Crystal record: DyCuNiGe2 (I-4m2)

DyCuNiGe2 was derived from YCuNiGe2 (I-4m2) by replacing Y by Dy.

We optimised the atoms and lattice with plane-wave PBEsol in VASP, keeping the symmetry. We then ran all-electron LDA (FLEUR) on the result. For comparison we relaxed it with the machine-learned potential MACE-MPA-0.

Computing times, on virtual CPUs of a shared AMD EPYC server
Method | k-points | One run
PBEsol (VASP) | 9×9×9 | not given
LDA (FLEUR) | 9×9×9 | 22 min on 8 CPUs
MACE-MPA-0 | n/a | under 1 s on 1 CPU
One run is the wall time to compute the 5-atom cell from scratch, at fixed geometry with those k-points, plus any analysis of its bands, orbitals and charges, which differs between methods.

Optical values are for the mean permittivity over polarisations, from direct transitions, broadened by 0.1 eV or more, and lack excitons, local fields and phonons. They have a k-mesh of their own (16×16×16), which can leave them a few per cent off. Free electrons have Gaussian fillings of 0.2 eV here, and an assumed damping of 0.1 eV. In tests on known metals, the reflectance of orange or red light was typically 5 points off, but up to 30 in coloured ones such as copper and gold. Where d or f shells are partly filled, semilocal DFT can put their empty levels several eV too low, or make an insulator a metal, and the spectrum is then far off. In tests on known crystals, the index and extinction at 193 nm were typically 0.1 off, and at times 0.6. PBEsol: Without U the 4f levels lie too near the Fermi level. LDA: The open 4f shell is treated as ordinary bands, which puts it at or too near the Fermi level, so gaps aren't realistic. The spins were started parallel, and another order may lie lower.

The crystal is tetragonal (I-4m2). Its primitive cell in JSON:
{"lattice_angstrom": [[-4.0067, 0.0, 0.0], [0.0, 4.0067, 0.0], [2.0034, -2.0034, -4.9937]], "species": ["Ni", "Cu", "Ge", "Ge", "Dy"], "fractional": [[0.25, 0.75, 0.5], [0.75, 0.25, 0.5], [0.6238, 0.6238, 0.2476], [0.3762, 0.3762, 0.7524], [0.0, 0.0, 0.0]]}

Formation energy (eV/atom): PBEsol gives −0.623, MACE-MPA-0 gives −0.600
Spin moment per atom (μB): PBEsol gives 0.95, LDA gives 0.95
Volume per atom (Å³): PBEsol gives 16.03, MACE-MPA-0 gives 16.54
Reflectance at 589 nm (%): PBEsol gives 44.3
Refractive index at 589 nm: PBEsol gives 2.59
Extinction coefficient at 193 nm: PBEsol gives 2.32
Bulk modulus (GPa): MACE-MPA-0 gives 112

It has no band gap in PBEsol, and the states at the Fermi level are mainly Dy f.

At 0 K, MACE-MPA-0 finds no imaginary vibration in a supercell of 40 atoms.